Relaxed structures from a DFT study of interstitial N in MoSi2 (P6222)

They can include metastable forms and reference structures, such as a clean host or a free molecule. Learned potentials proposed many of the starting structures, and made any amorphous part.

A periodic cell (Mo24NSi48, charge -3), relaxed in r2SCAN:
73
Lattice="0 -7.9397 -6.5772 0 -7.9397 6.5772 -9.1679 0 -6.5772" pbc="T T T"
Si -8.005 -8.59 -10.976
Mo -8 -9.934 -8.776
Si -5.706 -8.596 -8.789
Si -8.016 -7.293 -8.818
Mo -5.732 -5.951 -8.77
Si -8.014 -4.621 -8.79
Si -9.129 -14.568 -6.595
Si -6.769 -13.182 -6.61
Mo -9.164 -11.896 -6.575
Si -6.865 -10.57 -6.556
Mo -6.875 -7.937 -6.592
Mo -2.293 -7.937 -6.575
Si -9.116 -6.689 -6.642
Si -4.583 -6.632 -6.585
Si -6.885 -5.246 -6.591
Si -6.876 -2.657 -6.585
Si -4.624 -9.195 -6.531
Mo -4.655 -11.649 -6.3
Si -5.682 -15.188 -4.445
Mo -7.984 -13.893 -4.424
Si -8.023 -11.239 -4.384
Mo -1.105 -9.912 -4.369
Si -8.039 -8.586 -4.371
Si -3.457 -8.589 -4.378
Si -5.738 -7.325 -4.411
Si -1.097 -7.296 -4.415
Mo -3.421 -5.959 -4.435
Mo -8.08 -5.948 -4.441
Si -5.771 -4.613 -4.412
Si -1.147 -4.621 -4.383
Si -7.999 -3.315 -4.384
Si -3.427 -3.279 -4.446
Mo -5.722 -1.986 -4.401
Si -5.797 -12.504 -4.326
Si -3.348 -11.228 -4.337
Mo -5.811 -9.843 -4.281
Mo -5.807 -6.043 -2.374
Si -3.453 -4.611 -2.372
Mo -1.046 -6.005 -2.276
Si -3.469 -15.227 -2.189
Mo -1.137 -13.887 -2.181
Si -3.409 -12.547 -2.18
Si -1.145 -11.251 -2.178
Si -5.77 -11.237 -2.178
Mo -8.072 -9.939 -2.171
Mo -3.416 -9.929 -2.193
Si -5.716 -8.571 -2.176
Si -1.094 -8.589 -2.203
Si -8.054 -7.289 -2.209
Si -3.472 -7.305 -2.233
Si -7.978 -4.639 -2.186
Si -1.228 -3.351 -2.161
Mo -3.45 -1.994 -2.203
Si -5.701 -3.381 -2.131
N -3.497 -5.057 -0.715
Si -4.478 -6.452 -0.127
Si -2.283 -13.197 -0.005
Mo -4.589 -11.897 -0.015
Si -2.269 -10.605 -0.014
Si 0 -9.253 -0.004
Si -4.591 -9.195 -0.013
Mo -2.274 -7.965 -0.001
Mo -6.883 -7.944 0.004
Mo -0.009 -3.964 -0.002
Si -2.299 -2.624 0.042
Si -0.004 -1.292 -0.003
Si -2.049 -5.412 0.116
Mo -1.157 -9.933 2.185
Si -3.455 -8.581 2.198
Si -1.131 -7.292 2.19
Mo -3.43 -5.964 2.249
Si -1.134 -4.604 2.232
Si -1.133 -8.609 4.387

A periodic cell (Mo24NSi48, charge -1), relaxed in HSE06:
73
Lattice="0 -7.9397 -6.5772 0 -7.9397 6.5772 -9.1679 0 -6.5772" pbc="T T T"
Si -7.992 -8.604 -10.972
Mo -8.03 -9.934 -8.779
Si -5.694 -8.605 -8.762
Si -8.049 -7.307 -8.778
Mo -5.716 -5.951 -8.767
Si -7.986 -4.635 -8.768
Mo -9.16 -11.911 -6.566
Si -6.861 -10.62 -6.58
Si -9.163 -9.227 -6.591
Si -4.596 -9.246 -6.58
Mo -6.871 -7.95 -6.588
Mo -2.37 -7.902 -6.579
Si -4.601 -6.651 -6.581
Si -9.151 -6.632 -6.594
Si -6.877 -5.268 -6.585
Mo -9.162 -4 -6.593
Si -6.85 -13.24 -6.549
Si -6.867 -2.655 -6.538
Mo -1.101 -9.9 -4.457
Si -5.726 -12.559 -4.383
Si -7.993 -11.267 -4.385
Si -3.408 -11.245 -4.411
Mo -5.728 -9.924 -4.383
Si -8.036 -8.607 -4.397
Si -3.465 -8.581 -4.393
Si -5.729 -7.289 -4.379
Si -1.133 -7.314 -4.372
Mo -8.004 -5.957 -4.41
Mo -3.463 -5.943 -4.382
Si -5.732 -4.63 -4.382
Si -1.18 -4.615 -4.377
Si -7.996 -3.329 -4.388
Si -3.427 -3.319 -4.383
Si -5.628 -15.234 -4.326
Mo -8.009 -13.86 -4.334
Mo -5.665 -2.032 -4.344
Mo -1.202 -13.851 -2.293
Si -3.463 -15.216 -2.21
Si -3.424 -12.539 -2.237
Si -5.755 -11.26 -2.191
Si -1.153 -11.254 -2.229
Mo -8.015 -9.968 -2.218
Mo -3.406 -9.92 -2.221
Si -5.738 -8.579 -2.185
Si -1.117 -8.609 -2.2
Si -8.119 -7.313 -2.238
Si -3.462 -7.29 -2.194
Mo -5.755 -5.985 -2.182
Mo -1.153 -5.968 -2.211
Si -8.006 -4.679 -2.176
Si -3.408 -4.618 -2.194
Si -5.773 -3.351 -2.183
Si -1.158 -3.32 -2.195
Mo -3.423 -1.983 -2.183
N -8.459 -7.569 -0.522
Si -2.395 -13.187 -0.065
Si -0.021 -1.224 -0.096
Mo -4.578 -11.896 -0.015
Si -2.262 -10.612 -0.017
Si -4.515 -9.289 -0.013
Mo -2.259 -7.946 -0.005
Si -4.533 -6.67 0.014
Si -2.287 -5.275 -0.018
Mo -4.58 -3.967 -0.01
Si -2.28 -2.668 -0.021
Si -0.273 -14.316 0.174
Mo -6.643 -8.002 0.178
Mo -1.142 -9.933 2.159
Si -3.42 -8.598 2.185
Si -1.106 -7.294 2.179
Mo -3.429 -5.94 2.169
Si -1.162 -4.605 2.159
Si -1.173 -8.601 4.36

A periodic cell (Mo24NSi48, charge -3), relaxed in HSE06:
73
Lattice="0 -7.9397 -6.5772 0 -7.9397 6.5772 -9.1679 0 -6.5772" pbc="T T T"
Si -7.988 -8.574 -10.938
Mo -8.037 -9.92 -8.764
Si -8.054 -7.28 -8.775
Mo -5.713 -5.927 -8.756
Si -8.004 -4.618 -8.786
Si -5.689 -8.588 -8.743
Si -9.153 -1.263 -6.692
Si -6.867 -10.619 -6.587
Si -4.594 -9.225 -6.573
Mo -6.877 -7.924 -6.599
Mo -2.372 -7.885 -6.575
Si -9.153 -6.613 -6.596
Si -4.609 -6.628 -6.568
Si -6.885 -5.212 -6.585
Mo -9.153 -3.959 -6.586
Si -6.867 -2.488 -6.641
Si -6.854 -13.236 -6.536
Mo -1.094 -9.882 -4.458
Si -5.728 -12.546 -4.382
Si -8.006 -11.295 -4.431
Si -3.413 -11.221 -4.404
Mo -5.727 -9.923 -4.426
Si -8.059 -8.586 -4.436
Si -3.477 -8.57 -4.387
Si -5.742 -7.303 -4.356
Si -1.133 -7.296 -4.387
Mo -8.011 -5.938 -4.414
Mo -3.474 -5.929 -4.379
Si -5.731 -4.607 -4.378
Si -1.185 -4.604 -4.387
Si -7.957 -3.294 -4.409
Si -3.439 -3.296 -4.384
Si -5.575 -15.193 -4.267
Mo -8.04 -13.846 -4.329
Mo -5.638 -2.013 -4.286
Mo -8.083 -10.02 -2.4
Mo -1.187 -13.846 -2.268
Si -3.456 -15.199 -2.197
Si -3.43 -12.509 -2.22
Si -5.806 -11.223 -2.208
Si -1.157 -11.231 -2.228
Mo -3.417 -9.903 -2.219
Si -1.13 -8.586 -2.207
Si -8.089 -7.355 -2.217
Si -3.501 -7.288 -2.186
Mo -5.769 -6.002 -2.174
Mo -1.169 -5.952 -2.205
Si -8.01 -4.685 -2.181
Si -3.405 -4.611 -2.193
Si -5.781 -3.356 -2.177
Si -1.172 -3.309 -2.22
Mo -3.417 -1.967 -2.157
Si -5.855 -8.608 -2.078
N -8.404 -7.649 -0.505
Si -2.392 -13.172 -0.052
Mo -4.593 -11.862 -0.02
Mo -0.003 -11.918 -0.008
Si -2.293 -10.591 -0.034
Si -4.55 -9.231 0.016
Si -0.007 -9.211 -0.025
Mo -2.257 -7.908 -0.016
Si -4.502 -6.639 0.049
Si -2.278 -5.254 -0.012
Mo -4.576 -3.97 -0.015
Si -2.275 -2.652 -0.017
Si -0.24 -14.36 0.126
Mo -6.574 -7.918 0.316
Mo -1.195 -9.909 2.111
Si -3.392 -8.593 2.191
Si -1.111 -7.273 2.183
Mo -3.398 -5.904 2.2
Si -1.14 -4.581 2.168
Si -1.171 -8.602 4.35

A periodic cell (Mo24NSi48, charge -2, net moment 1 μB), relaxed in HSE06:
73
Lattice="0 -7.9397 -6.5772 0 -7.9397 6.5772 -9.1679 0 -6.5772" pbc="T T T"
Si -7.987 -8.593 -10.959
Mo -8.031 -9.935 -8.775
Si -5.692 -8.604 -8.755
Si -8.051 -7.302 -8.777
Mo -5.715 -5.948 -8.761
Si -7.995 -4.636 -8.776
Mo -9.165 -11.922 -6.576
Si -6.864 -10.625 -6.58
Si -4.596 -9.244 -6.577
Mo -6.874 -7.946 -6.591
Mo -2.371 -7.902 -6.579
Si -9.151 -6.631 -6.595
Si -4.604 -6.648 -6.576
Si -6.88 -5.248 -6.585
Mo -9.16 -3.99 -6.591
Si -6.867 -2.585 -6.584
Si -6.85 -13.243 -6.541
Mo -1.094 -9.898 -4.459
Si -5.727 -12.558 -4.381
Si -8.002 -11.288 -4.404
Si -3.406 -11.241 -4.407
Mo -5.724 -9.929 -4.396
Si -8.047 -8.606 -4.412
Si -3.469 -8.582 -4.391
Si -5.734 -7.303 -4.369
Si -1.133 -7.312 -4.381
Mo -8.004 -5.956 -4.411
Mo -3.467 -5.945 -4.382
Si -5.73 -4.626 -4.381
Si -1.182 -4.617 -4.382
Si -7.977 -3.321 -4.4
Si -3.431 -3.316 -4.386
Si -5.602 -15.216 -4.298
Mo -8.024 -13.86 -4.33
Mo -5.652 -2.034 -4.322
Mo -1.193 -13.855 -2.283
Mo -8.056 -10.012 -2.314
Si -3.46 -15.216 -2.204
Si -3.426 -12.532 -2.228
Si -5.779 -11.253 -2.197
Si -1.152 -11.251 -2.229
Mo -3.405 -9.918 -2.222
Si -1.121 -8.605 -2.204
Si -8.102 -7.338 -2.226
Si -3.478 -7.295 -2.191
Mo -5.76 -5.998 -2.179
Mo -1.162 -5.969 -2.209
Si -8.006 -4.688 -2.179
Si -3.408 -4.622 -2.194
Si -5.774 -3.357 -2.181
Si -1.167 -3.324 -2.21
Mo -3.424 -1.985 -2.173
Si -5.788 -8.598 -2.138
N -8.428 -7.618 -0.512
Si -2.391 -13.187 -0.059
Si -0.006 -1.254 -0.109
Mo -4.582 -11.888 -0.018
Si -2.275 -10.609 -0.027
Si -4.529 -9.266 -0.003
Si 0.001 -9.226 -0.019
Mo -2.256 -7.935 -0.011
Si -4.512 -6.659 0.032
Si -2.282 -5.271 -0.016
Mo -4.578 -3.971 -0.01
Si -2.278 -2.667 -0.021
Si -0.254 -14.347 0.15
Mo -6.596 -7.954 0.25
Mo -1.169 -9.93 2.132
Si -3.407 -8.602 2.186
Si -1.107 -7.292 2.18
Mo -3.41 -5.929 2.185
Si -1.151 -4.601 2.162
Si -1.171 -8.607 4.354

A periodic cell (Mo24NSi48, charge -1), relaxed in DD-RSH-CAM:
73
Lattice="0 -7.9397 -6.5772 0 -7.9397 6.5772 -9.1679 0 -6.5772" pbc="T T T"
Si -7.993 -8.605 -10.97
Mo -8.029 -9.933 -8.78
Si -5.696 -8.606 -8.762
Si -8.048 -7.306 -8.777
Mo -5.717 -5.951 -8.768
Si -7.988 -4.636 -8.768
Mo -9.16 -11.908 -6.567
Si -6.86 -10.618 -6.581
Si -9.163 -9.227 -6.592
Si -4.595 -9.248 -6.58
Mo -6.87 -7.949 -6.586
Mo -2.367 -7.903 -6.577
Si -4.599 -6.651 -6.581
Si -9.151 -6.631 -6.594
Si -6.877 -5.269 -6.585
Mo -9.162 -3.999 -6.591
Si -6.851 -13.241 -6.55
Si -6.868 -2.654 -6.541
Mo -1.101 -9.902 -4.455
Si -5.725 -12.559 -4.383
Si -7.995 -11.267 -4.385
Si -3.409 -11.244 -4.411
Mo -5.727 -9.924 -4.384
Si -8.035 -8.608 -4.397
Si -3.463 -8.582 -4.392
Si -5.729 -7.289 -4.378
Si -1.134 -7.314 -4.37
Mo -8.005 -5.958 -4.41
Mo -3.461 -5.944 -4.384
Si -5.73 -4.63 -4.381
Si -1.178 -4.616 -4.379
Si -7.997 -3.329 -4.388
Si -3.428 -3.319 -4.383
Si -5.63 -15.232 -4.326
Mo -8.009 -13.86 -4.335
Mo -5.667 -2.029 -4.347
Mo -1.201 -13.851 -2.291
Si -3.463 -15.215 -2.209
Si -3.426 -12.54 -2.236
Si -5.754 -11.259 -2.19
Si -1.153 -11.253 -2.228
Mo -8.016 -9.971 -2.22
Mo -3.408 -9.921 -2.221
Si -5.739 -8.581 -2.184
Si -1.118 -8.61 -2.199
Si -8.117 -7.313 -2.239
Si -3.46 -7.289 -2.194
Mo -5.754 -5.983 -2.184
Mo -1.152 -5.968 -2.211
Si -8.006 -4.678 -2.176
Si -3.409 -4.62 -2.194
Si -5.772 -3.35 -2.184
Si -1.158 -3.32 -2.195
Mo -3.425 -1.984 -2.184
N -8.461 -7.569 -0.524
Si -2.395 -13.187 -0.065
Si -0.019 -1.227 -0.094
Mo -4.578 -11.897 -0.012
Si -2.262 -10.61 -0.017
Si -4.516 -9.289 -0.014
Mo -2.26 -7.945 -0.004
Si -4.533 -6.668 0.013
Si -2.287 -5.276 -0.018
Mo -4.58 -3.967 -0.009
Si -2.279 -2.667 -0.021
Si -0.272 -14.315 0.174
Mo -6.647 -8.003 0.177
Mo -1.142 -9.932 2.158
Si -3.419 -8.598 2.185
Si -1.107 -7.293 2.179
Mo -3.429 -5.939 2.17
Si -1.161 -4.606 2.16
Si -1.175 -8.603 4.359

A periodic cell (Mo24NSi48, charge -3), relaxed in DD-RSH-CAM:
73
Lattice="0 -7.9397 -6.5772 0 -7.9397 6.5772 -9.1679 0 -6.5772" pbc="T T T"
Si -7.989 -8.575 -10.938
Mo -8.035 -9.919 -8.766
Si -8.053 -7.28 -8.774
Mo -5.714 -5.927 -8.757
Si -8.005 -4.62 -8.785
Si -5.691 -8.589 -8.743
Si -9.153 -1.263 -6.691
Si -6.866 -10.616 -6.586
Si -4.594 -9.226 -6.572
Mo -6.876 -7.924 -6.596
Mo -2.372 -7.885 -6.575
Si -9.152 -6.612 -6.596
Si -4.608 -6.627 -6.569
Si -6.885 -5.215 -6.585
Mo -9.153 -3.959 -6.585
Si -6.866 -2.492 -6.64
Si -6.855 -13.235 -6.537
Mo -1.094 -9.884 -4.457
Si -5.728 -12.546 -4.382
Si -8.008 -11.294 -4.429
Si -3.414 -11.22 -4.404
Mo -5.729 -9.921 -4.424
Si -8.058 -8.587 -4.434
Si -3.474 -8.571 -4.387
Si -5.742 -7.303 -4.356
Si -1.135 -7.296 -4.385
Mo -8.011 -5.939 -4.414
Mo -3.473 -5.931 -4.38
Si -5.73 -4.608 -4.377
Si -1.184 -4.605 -4.387
Si -7.959 -3.294 -4.408
Si -3.44 -3.296 -4.385
Si -5.577 -15.191 -4.269
Mo -8.04 -13.848 -4.332
Mo -5.643 -2.01 -4.293
Mo -8.079 -10.021 -2.392
Mo -1.187 -13.846 -2.267
Si -3.457 -15.199 -2.197
Si -3.431 -12.509 -2.219
Si -5.803 -11.225 -2.207
Si -1.155 -11.23 -2.227
Mo -3.418 -9.905 -2.22
Si -1.131 -8.587 -2.206
Si -8.089 -7.353 -2.218
Si -3.498 -7.288 -2.187
Mo -5.767 -6 -2.175
Mo -1.168 -5.952 -2.206
Si -8.01 -4.684 -2.181
Si -3.406 -4.612 -2.193
Si -5.779 -3.354 -2.177
Si -1.172 -3.308 -2.219
Mo -3.42 -1.968 -2.16
Si -5.851 -8.609 -2.08
N -8.406 -7.649 -0.507
Si -2.393 -13.172 -0.052
Mo -4.593 -11.862 -0.018
Mo -0.003 -11.915 -0.008
Si -2.292 -10.589 -0.034
Si -4.548 -9.232 0.014
Si -0.007 -9.212 -0.025
Mo -2.257 -7.908 -0.013
Si -4.503 -6.636 0.047
Si -2.278 -5.255 -0.012
Mo -4.576 -3.968 -0.012
Si -2.274 -2.651 -0.017
Si -0.24 -14.358 0.126
Mo -6.578 -7.919 0.31
Mo -1.193 -9.909 2.112
Si -3.392 -8.593 2.19
Si -1.112 -7.273 2.183
Mo -3.398 -5.902 2.2
Si -1.139 -4.581 2.169
Si -1.173 -8.602 4.349

A periodic cell (Mo24NSi48, charge -2, net moment 1 μB), relaxed in DD-RSH-CAM:
73
Lattice="0 -7.9397 -6.5772 0 -7.9397 6.5772 -9.1679 0 -6.5772" pbc="T T T"
Si -7.988 -8.594 -10.958
Mo -8.03 -9.934 -8.776
Si -5.694 -8.605 -8.755
Si -8.05 -7.301 -8.776
Mo -5.716 -5.947 -8.762
Si -7.996 -4.638 -8.775
Mo -9.164 -11.919 -6.576
Si -6.863 -10.623 -6.58
Si -4.596 -9.245 -6.577
Mo -6.873 -7.946 -6.589
Mo -2.369 -7.903 -6.578
Si -9.151 -6.63 -6.595
Si -4.603 -6.647 -6.576
Si -6.881 -5.25 -6.585
Mo -9.16 -3.989 -6.589
Si -6.866 -2.588 -6.584
Si -6.851 -13.244 -6.542
Mo -1.095 -9.9 -4.458
Si -5.726 -12.558 -4.381
Si -8.004 -11.287 -4.403
Si -3.408 -11.241 -4.407
Mo -5.726 -9.928 -4.396
Si -8.046 -8.607 -4.411
Si -3.467 -8.583 -4.391
Si -5.734 -7.302 -4.369
Si -1.135 -7.312 -4.379
Mo -8.004 -5.957 -4.411
Mo -3.466 -5.946 -4.384
Si -5.729 -4.627 -4.38
Si -1.181 -4.617 -4.382
Si -7.978 -3.321 -4.399
Si -3.432 -3.316 -4.387
Si -5.605 -15.214 -4.299
Mo -8.025 -13.861 -4.332
Mo -5.656 -2.03 -4.327
Mo -1.193 -13.855 -2.281
Mo -8.052 -10.013 -2.309
Si -3.46 -15.215 -2.204
Si -3.427 -12.533 -2.228
Si -5.777 -11.253 -2.196
Si -1.151 -11.25 -2.229
Mo -3.406 -9.92 -2.223
Si -1.122 -8.606 -2.204
Si -8.1 -7.337 -2.227
Si -3.476 -7.294 -2.191
Mo -5.758 -5.996 -2.18
Mo -1.161 -5.969 -2.209
Si -8.006 -4.688 -2.178
Si -3.409 -4.623 -2.194
Si -5.772 -3.355 -2.181
Si -1.166 -3.323 -2.21
Mo -3.425 -1.985 -2.175
Si -5.786 -8.599 -2.14
N -8.431 -7.618 -0.514
Si -2.392 -13.187 -0.059
Si -0.006 -1.255 -0.107
Mo -4.583 -11.889 -0.016
Si -2.275 -10.607 -0.027
Si -4.528 -9.268 -0.005
Si 0.001 -9.227 -0.019
Mo -2.256 -7.934 -0.009
Si -4.513 -6.657 0.03
Si -2.282 -5.272 -0.016
Mo -4.578 -3.971 -0.007
Si -2.277 -2.666 -0.021
Si -0.253 -14.345 0.149
Mo -6.601 -7.957 0.246
Mo -1.169 -9.93 2.132
Si -3.406 -8.602 2.186
Si -1.108 -7.292 2.179
Mo -3.411 -5.928 2.186
Si -1.149 -4.601 2.163
Si -1.172 -8.608 4.353
